Relaxed structures: Cs2BaThS4

The amount of As in Cs2BaThS4 was varied, by putting it in place of one S atom (next to 1 Th) in cells of 32, 16 and 8 atoms. In each cell the atoms and the lattice relaxed.

Cs2BaThS4 (P2/m), relaxed in PBEsol (our DFT code):
{"group": "P2/m", "cell": {"a": 7.687, "b": 4.337, "c": 8.312, "beta": 107.65}, "sites": [["Ba", "1f", 0, 0.5, 0.5], ["Cs", "1a", 0, 0, 0], ["Cs", "1e", 0.5, 0.5, 0], ["S", "2m", 0.2674, 0, 0.6927], ["S", "2n", 0.2965, 0.5, 0.3125], ["Th", "1g", 0.5, 0, 0.5]]}

Cs2BaThS4 (P2/m), relaxed in LAK (VASP):
{"group": "P2/m", "cell": {"a": 7.839, "b": 4.428, "c": 8.499, "beta": 107.55}, "sites": [["Ba", "1f", 0, 0.5, 0.5], ["Cs", "1a", 0, 0, 0], ["Cs", "1e", 0.5, 0.5, 0], ["S", "2m", 0.2685, 0, 0.6915], ["S", "2n", 0.2957, 0.5, 0.3117], ["Th", "1g", 0.5, 0, 0.5]]}

Cs2BaThS4 (P2/m), relaxed in r2SCANh (our DFT code):
{"group": "P2/m", "cell": {"a": 7.78, "b": 4.381, "c": 8.456, "beta": 107.46}, "sites": [["Ba", "1f", 0, 0.5, 0.5], ["Cs", "1a", 0, 0, 0], ["Cs", "1e", 0.5, 0.5, 0], ["S", "2m", 0.2681, 0, 0.6913], ["S", "2n", 0.2968, 0.5, 0.3131], ["Th", "1g", 0.5, 0, 0.5]]}

Cs2BaThS4 (P2/m), relaxed in HSE06 (our DFT code):
{"group": "P2/m", "cell": {"a": 7.778, "b": 4.379, "c": 8.44, "beta": 107.56}, "sites": [["Ba", "1f", 0, 0.5, 0.5], ["Cs", "1a", 0, 0, 0], ["Cs", "1e", 0.5, 0.5, 0], ["S", "2m", 0.2682, 0, 0.6906], ["S", "2n", 0.2971, 0.5, 0.3135], ["Th", "1g", 0.5, 0, 0.5]]}

As substituting for S (next to 1 Th) in Cs2BaThS4 (P2/m), 6.25% As, spin-polarized, relaxed in r2SCAN (our DFT code):
32
Lattice="5.2862 0 8.1414 -7.8278 8.7584 -0.0248 -7.8278 -8.7584 -0.0248" pbc="T T T"
Cs -3.853 -2.27 0.046
Cs -7.904 0 0.021
Cs -3.853 2.27 0.046
S -10.652 0 2.448
S -6.295 -6.579 2.526
S -2.885 -4.414 2.513
S -6.295 -2.204 2.539
S -2.91 0 2.486
S -6.295 2.204 2.539
S -2.885 4.414 2.513
S -6.295 6.579 2.526
Th -5.194 -4.393 4.047
Ba -9.081 -2.195 4.045
Ba -1.315 -2.202 4.006
Th -12.942 0 3.968
Th -5.193 0 4.04
Ba -9.081 2.195 4.045
Ba -1.315 2.202 4.006
Th -5.194 4.393 4.047
S -4.062 -6.571 5.543
S -4.094 -2.203 5.544
S -4.094 2.203 5.544
S -4.062 6.571 5.543
S -7.502 -4.419 5.584
S -7.487 0 5.595
S -7.502 4.419 5.584
As 0.304 0 5.778
Cs -2.501 -4.336 8.086
Cs -6.461 -2.195 8.09
Cs 5.235 0 8.136
Cs -6.461 2.195 8.09
Cs -2.501 4.336 8.086

As substituting for S (next to 1 Th) in Cs2BaThS4 (P2/m), 6.25% As, spin-polarized, relaxed in PBEsol (our DFT code):
32
Lattice="5.2107 0 7.9828 -7.7271 8.6539 -0.0171 -7.7271 -8.6539 -0.0171" pbc="T T T"
Cs -3.81 -2.235 0.046
Cs -7.792 0 0.024
Cs -3.81 2.235 0.046
S -10.504 0 2.397
S -2.868 0 2.432
S -6.219 -6.498 2.477
S -2.845 -4.359 2.457
S -6.219 -2.177 2.493
S -6.219 2.177 2.493
S -2.845 4.359 2.457
S -6.219 6.498 2.477
Ba -1.3 -2.177 3.932
Th -12.779 0 3.899
Ba -1.3 2.177 3.932
Th -5.133 -4.341 3.978
Ba -8.969 -2.167 3.979
Th -5.129 0 3.971
Ba -8.969 2.167 3.979
Th -5.133 4.341 3.978
S -4.015 -6.495 5.45
S -4.015 6.495 5.45
S -7.42 -4.367 5.499
S -4.043 -2.176 5.451
S -7.404 0 5.51
S -4.043 2.176 5.451
S -7.42 4.367 5.499
As 0.293 0 5.666
Cs -2.477 -4.284 7.935
Cs -6.384 -2.17 7.944
Cs -6.384 2.17 7.944
Cs -2.477 4.284 7.935
Cs 5.159 0 7.978

As substituting for S (next to 1 Th) in Cs2BaThS4 (P2/m), 6.25% As, spin-polarized, relaxed in r2SCANh (our DFT code):
32
Lattice="5.2837 0 8.1381 -7.8211 8.7467 -0.0267 -7.8211 -8.7467 -0.0267" pbc="T T T"
Cs -3.848 -2.268 0.046
Cs -7.899 0 0.02
Cs -3.848 2.268 0.046
S -10.644 0 2.444
S -6.289 -6.572 2.523
S -2.883 -4.409 2.51
S -6.289 -2.201 2.535
S -2.907 0 2.483
S -6.289 2.201 2.535
S -2.883 4.409 2.51
S -6.289 6.572 2.523
Th -5.188 -4.388 4.043
Ba -9.073 -2.192 4.04
Ba -1.313 -2.199 4.003
Th -12.93 0 3.963
Th -5.188 0 4.036
Ba -9.073 2.192 4.04
Ba -1.313 2.199 4.003
Th -5.188 4.388 4.043
S -4.057 -6.562 5.54
S -4.089 -2.2 5.54
S -4.089 2.2 5.54
S -4.057 6.562 5.54
S -7.493 -4.413 5.579
S -7.479 0 5.59
S -7.493 4.413 5.579
As 0.303 0 5.781
Cs -2.495 -4.33 8.079
Cs -6.453 -2.192 8.084
Cs 5.234 0 8.131
Cs -6.453 2.192 8.084
Cs -2.495 4.33 8.079

As substituting for S (next to 1 Th) in Cs2BaThS4 (P2/m), 6.25% As, spin-polarized, relaxed in HSE06 (our DFT code):
32
Lattice="5.2797 0 8.1202 -7.819 8.7432 -0.0242 -7.819 -8.7432 -0.0242" pbc="T T T"
Cs -3.85 -2.259 0.05
Cs -7.877 0 0.019
Cs -3.85 2.259 0.05
S -10.641 0 2.446
S -6.287 -6.571 2.525
S -2.889 -4.406 2.51
S -6.287 -2.2 2.539
S -2.911 0 2.488
S -6.287 2.2 2.539
S -2.889 4.406 2.51
S -6.287 6.571 2.525
Th -5.19 -4.387 4.038
Ba -9.072 -2.192 4.033
Ba -1.318 -2.199 3.994
Th -12.925 0 3.957
Th -5.189 0 4.033
Ba -9.072 2.192 4.033
Ba -1.318 2.199 3.994
Th -5.19 4.387 4.038
S -4.06 -6.561 5.526
S -4.093 -2.2 5.527
S -4.093 2.2 5.527
S -4.06 6.561 5.526
S -7.493 -4.413 5.566
S -7.479 0 5.576
S -7.493 4.413 5.566
As 0.304 0 5.768
Cs -2.492 -4.327 8.058
Cs -6.454 -2.19 8.069
Cs 5.233 0 8.11
Cs -6.454 2.19 8.069
Cs -2.492 4.327 8.058

As substituting for S (next to 1 Th) in Cs2BaThS4 (P2/m), 12.5% As, spin-polarized, relaxed in r2SCAN (our DFT code):
16
Lattice="0 -8.7454 0 7.8679 4.3727 0.0482 -2.5306 -4.3727 8.1636" pbc="T T T"
Cs 3.988 -2.097 0.068
Cs 7.81 0 0.09
Cs 3.988 2.097 0.068
S 4.956 -4.373 2.528
S 1.555 -6.582 2.587
S 1.555 -2.163 2.587
S 5.034 0 2.566
Ba 6.578 -6.551 4.091
Th 2.659 -4.373 4.08
Ba 6.578 -2.195 4.091
Th 2.724 0 4.072
S 3.776 -6.551 5.591
S 0.336 -4.373 5.612
S 3.776 -2.195 5.591
As 0.319 -8.745 5.846
Cs 5.333 0 8.159

As substituting for S (next to 1 Th) in Cs2BaThS4 (P2/m), 12.5% As, spin-polarized, relaxed in PBEsol (our DFT code):
16
Lattice="0 -8.6387 0 7.7645 4.3194 0.0366 -2.5084 -4.3194 8.0094" pbc="T T T"
Cs 3.93 -2.08 0.059
Cs 7.714 0 0.072
Cs 3.93 2.08 0.059
S 1.527 -6.499 2.53
S 4.893 -4.319 2.467
S 1.527 -2.14 2.53
S 4.975 0 2.491
Ba 6.487 -6.473 4.005
Th 2.618 -4.319 4.003
Ba 6.487 -2.166 4.005
Th 2.682 0 3.987
S 3.722 -6.473 5.489
S 0.315 -4.319 5.519
S 3.722 -2.165 5.489
As 0.305 -8.639 5.731
Cs 5.25 0 7.998

As substituting for S (next to 1 Th) in Cs2BaThS4 (P2/m), 12.5% As, spin-polarized, relaxed in r2SCANh (our DFT code):
16
Lattice="0 -8.7337 0 7.8615 4.3668 0.0512 -2.5255 -4.3668 8.1582" pbc="T T T"
Cs 3.986 -2.093 0.07
Cs 7.802 0 0.094
Cs 3.986 2.093 0.07
S 4.953 -4.367 2.527
S 1.556 -6.574 2.585
S 1.556 -2.159 2.585
S 5.03 0 2.566
Ba 6.574 -6.542 4.09
Th 2.658 -4.367 4.078
Ba 6.574 -2.192 4.09
Th 2.724 0 4.071
S 3.775 -6.542 5.59
S 0.339 -4.367 5.608
S 3.775 -2.192 5.59
As 0.319 -8.734 5.848
Cs 5.332 0 8.157

As substituting for S (next to 1 Th) in Cs2BaThS4 (P2/m), 12.5% As, spin-polarized, relaxed in HSE06 (our DFT code):
16
Lattice="0 -8.7295 0 7.8605 4.3648 0.052 -2.5242 -4.3648 8.1463" pbc="T T T"
Cs 3.983 -2.106 0.074
Cs 7.823 0 0.088
Cs 3.983 2.106 0.074
S 4.948 -4.365 2.538
S 1.557 -6.57 2.592
S 1.557 -2.159 2.592
S 5.027 0 2.558
Ba 6.569 -6.541 4.081
Th 2.656 -4.365 4.081
Ba 6.569 -2.188 4.081
Th 2.725 0 4.061
S 3.772 -6.543 5.577
S 0.338 -4.365 5.599
S 3.772 -2.187 5.577
As 0.319 -8.73 5.835
Cs 5.34 0 8.138

As substituting for S (next to 1 Th) in Cs2BaThS4 (P2/m), 25% As, spin-polarized, relaxed in r2SCAN (our DFT code):
8
Lattice="0 -4.288 0 -8.0065 0 -0.1527 2.4683 0 -8.2881" pbc="T T T"
Cs -1.407 -2.144 -8.269
S -3.901 -2.144 -5.764
S -0.411 0 -5.789
Th -2.734 0 -4.263
Ba 1.171 -2.144 -4.245
S -1.631 -2.144 -2.734
As -5.198 0 -2.523
Cs -0.035 0 -0.022

As substituting for S (next to 1 Th) in Cs2BaThS4 (P2/m), 25% As, spin-polarized, relaxed in PBEsol (our DFT code):
8
Lattice="0 -4.2281 0 -7.9109 0 -0.1404 2.4484 0 -8.1227" pbc="T T T"
Cs -1.389 -2.114 -8.103
S -0.398 0 -5.682
S -3.85 -2.114 -5.644
Ba 1.168 -2.114 -4.161
Th -2.693 0 -4.166
S -1.594 -2.114 -2.654
As -5.153 0 -2.474
Cs -0.03 0 -0.027

As substituting for S (next to 1 Th) in Cs2BaThS4 (P2/m), 25% As, spin-polarized, relaxed in LAK (VASP):
8
Lattice="0 -4.4283 0 -8.0101 0 -0.0874 2.5368 0 -8.2777" pbc="T T T"
Cs 2.466 0 -8.272
Cs -1.357 -2.214 -8.235
S -0.358 0 -5.77
S -3.865 -2.214 -5.719
Ba 1.216 -2.214 -4.218
Th -2.685 0 -4.245
S -1.615 -2.214 -2.711
As -5.149 0 -2.483
